Relaxed structures: Cs2SiS3

In Cs2SiS3, every Cs atom was replaced by Na, K or Tl. Each began in the structure of Cs2SiS3, and the atoms and the lattice relaxed within its symmetry.

Cs2SiS3 (C2/m), relaxed in HSE06 (VASP):
{"group": "C2/m", "cell": {"a": 13.94, "b": 7.224, "c": 10.135, "beta": 126.08}, "sites": [["Cs", "4i", 0.0807, 0, 0.3614], ["Cs", "4i", 0.1974, 0.5, 0.8149], ["S", "4g", 0, 0.2776, 0], ["S", "4i", 0.1093, 0.5, 0.3738], ["S", "4i", 0.2218, 0, 0.7814], ["Si", "4i", 0.1114, 0.5, 0.1713]]}

Cs2SiS3 (C2/m), relaxed in PBEsol (VASP):
{"group": "C2/m", "cell": {"a": 13.658, "b": 7.083, "c": 9.892, "beta": 125.65}, "sites": [["Cs", "4i", 0.0794, 0, 0.3587], ["Cs", "4i", 0.1983, 0.5, 0.8138], ["S", "4g", 0, 0.2711, 0], ["S", "4i", 0.11, 0.5, 0.3824], ["S", "4i", 0.2176, 0, 0.7791], ["Si", "4i", 0.1127, 0.5, 0.1745]]}

Cs2SiS3 (C2/m), relaxed in SG4 (VASP):
{"group": "C2/m", "cell": {"a": 13.739, "b": 7.11, "c": 10.02, "beta": 125.84}, "sites": [["Cs", "4i", 0.0823, 0, 0.3618], ["Cs", "4i", 0.1981, 0.5, 0.8187], ["S", "4g", 0, 0.2724, 0], ["S", "4i", 0.1088, 0.5, 0.377], ["S", "4i", 0.2187, 0, 0.7791], ["Si", "4i", 0.1118, 0.5, 0.1724]]}

Na2SiS3 (C2/m), unstable to distortion according to a learned potential, relaxed in PBEsol (VASP):
{"group": "C2/m", "cell": {"a": 12.208, "b": 6.314, "c": 8.475, "beta": 125.42}, "sites": [["Na", "4i", 0.0886, 0, 0.3836], ["Na", "4i", 0.1623, 0.5, 0.8033], ["S", "4g", 0, 0.2434, 0], ["S", "4i", 0.1304, 0.5, 0.4364], ["S", "4i", 0.1906, 0, 0.7844], ["Si", "4i", 0.1285, 0.5, 0.1891]]}

Na2SiS3 (C2/m), unstable to distortion according to a learned potential, relaxed in r2SCAN (VASP):
{"group": "C2/m", "cell": {"a": 12.277, "b": 6.387, "c": 8.466, "beta": 125.9}, "sites": [["Na", "4i", 0.0857, 0, 0.3777], ["Na", "4i", 0.161, 0.5, 0.7995], ["S", "4g", 0, 0.2475, 0], ["S", "4i", 0.1332, 0.5, 0.4387], ["S", "4i", 0.191, 0, 0.7825], ["Si", "4i", 0.1296, 0.5, 0.1907]]}

Na2SiS3 (C2/m), unstable to distortion according to a learned potential, relaxed in SG4 (VASP):
{"group": "C2/m", "cell": {"a": 12.211, "b": 6.324, "c": 8.506, "beta": 125.37}, "sites": [["Na", "4i", 0.09, 0, 0.3854], ["Na", "4i", 0.1626, 0.5, 0.805], ["S", "4g", 0, 0.2441, 0], ["S", "4i", 0.1292, 0.5, 0.4339], ["S", "4i", 0.1913, 0, 0.784], ["Si", "4i", 0.1276, 0.5, 0.1882]]}

K2SiS3 (C2/m), relaxed in PBEsol (VASP):
{"group": "C2/m", "cell": {"a": 12.926, "b": 6.602, "c": 9.229, "beta": 125.41}, "sites": [["K", "4i", 0.0841, 0, 0.3695], ["K", "4i", 0.1855, 0.5, 0.8106], ["S", "4g", 0, 0.2539, 0], ["S", "4i", 0.1165, 0.5, 0.4048], ["S", "4i", 0.2048, 0, 0.7781], ["Si", "4i", 0.1191, 0.5, 0.1816]]}

K2SiS3 (C2/m), relaxed in r2SCAN (VASP):
{"group": "C2/m", "cell": {"a": 12.985, "b": 6.677, "c": 9.277, "beta": 125.5}, "sites": [["K", "4i", 0.0822, 0, 0.3661], ["K", "4i", 0.1881, 0.5, 0.8102], ["S", "4g", 0, 0.2578, 0], ["S", "4i", 0.1161, 0.5, 0.403], ["S", "4i", 0.2059, 0, 0.7773], ["Si", "4i", 0.1189, 0.5, 0.1819]]}

K2SiS3 (C2/m), relaxed in SG4 (VASP):
{"group": "C2/m", "cell": {"a": 12.982, "b": 6.634, "c": 9.298, "beta": 125.41}, "sites": [["K", "4i", 0.0859, 0, 0.3717], ["K", "4i", 0.185, 0.5, 0.8125], ["S", "4g", 0, 0.2555, 0], ["S", "4i", 0.1157, 0.5, 0.4011], ["S", "4i", 0.2062, 0, 0.7786], ["Si", "4i", 0.1182, 0.5, 0.1799]]}

Tl2SiS3 (C2/m), relaxed in PBEsol (VASP):
{"group": "C2/m", "cell": {"a": 12.223, "b": 6.538, "c": 9.039, "beta": 121.99}, "sites": [["S", "4g", 0, 0.2514, 0], ["S", "4i", 0.0978, 0.5, 0.3983], ["S", "4i", 0.1991, 0, 0.77], ["Si", "4i", 0.1113, 0.5, 0.1768], ["Tl", "4i", 0.1088, 0, 0.3939], ["Tl", "4i", 0.1991, 0.5, 0.8254]]}

Tl2SiS3 (C2/m), relaxed in r2SCAN (VASP):
{"group": "C2/m", "cell": {"a": 12.52, "b": 6.688, "c": 9.221, "beta": 122.48}, "sites": [["S", "4g", 0, 0.2585, 0], ["S", "4i", 0.1003, 0.5, 0.3932], ["S", "4i", 0.2046, 0, 0.7733], ["Si", "4i", 0.1109, 0.5, 0.1748], ["Tl", "4i", 0.1073, 0, 0.3952], ["Tl", "4i", 0.1964, 0.5, 0.8234]]}

Tl2SiS3 (C2/m), relaxed in SG4 (VASP):
{"group": "C2/m", "cell": {"a": 12.172, "b": 6.534, "c": 9.017, "beta": 121.59}, "sites": [["S", "4g", 0, 0.2518, 0], ["S", "4i", 0.096, 0.5, 0.3971], ["S", "4i", 0.1995, 0, 0.7695], ["Si", "4i", 0.1106, 0.5, 0.1763], ["Tl", "4i", 0.1119, 0, 0.3952], ["Tl", "4i", 0.1997, 0.5, 0.8283]]}

Tl2SiS3 (C2/m), held on the lattice of Cs2SiS3, relaxed in HSE06 (VASP):
{"group": "C2/m", "cell": {"a": 13.938, "b": 7.222, "c": 10.142, "beta": 126.08}, "sites": [["S", "4g", 0, 0.2772, 0], ["S", "4i", 0.1151, 0.5, 0.3744], ["S", "4i", 0.2214, 0, 0.7873], ["Si", "4i", 0.1103, 0.5, 0.1642], ["Tl", "4i", 0.123, 0, 0.4305], ["Tl", "4i", 0.1655, 0.5, 0.8391]]}

Tl2SiS3 (C2/m), held on the lattice of Cs2SiS3, relaxed in PBEsol (VASP):
{"group": "C2/m", "cell": {"a": 13.657, "b": 7.083, "c": 9.893, "beta": 125.65}, "sites": [["S", "4g", 0, 0.2707, 0], ["S", "4i", 0.1161, 0.5, 0.3833], ["S", "4i", 0.2159, 0, 0.7845], ["Si", "4i", 0.1119, 0.5, 0.1671], ["Tl", "4i", 0.1194, 0, 0.4247], ["Tl", "4i", 0.1651, 0.5, 0.8363]]}

Tl2SiS3 (C2/m), held on the lattice of Cs2SiS3, relaxed in r2SCAN (VASP):
{"group": "C2/m", "cell": {"a": 13.797, "b": 7.211, "c": 9.998, "beta": 125.5}, "sites": [["S", "4g", 0, 0.2758, 0], ["S", "4i", 0.1138, 0.5, 0.3786], ["S", "4i", 0.2197, 0, 0.7857], ["Si", "4i", 0.1104, 0.5, 0.166], ["Tl", "4i", 0.1207, 0, 0.4237], ["Tl", "4i", 0.1698, 0.5, 0.8356]]}

Tl2SiS3 (C2/m), held on the lattice of Cs2SiS3, relaxed in SG4 (VASP):
{"group": "C2/m", "cell": {"a": 13.738, "b": 7.11, "c": 10.018, "beta": 125.84}, "sites": [["S", "4g", 0, 0.2724, 0], ["S", "4i", 0.116, 0.5, 0.3787], ["S", "4i", 0.2171, 0, 0.7845], ["Si", "4i", 0.1114, 0.5, 0.1655], ["Tl", "4i", 0.1227, 0, 0.4312], ["Tl", "4i", 0.1613, 0.5, 0.8435]]}
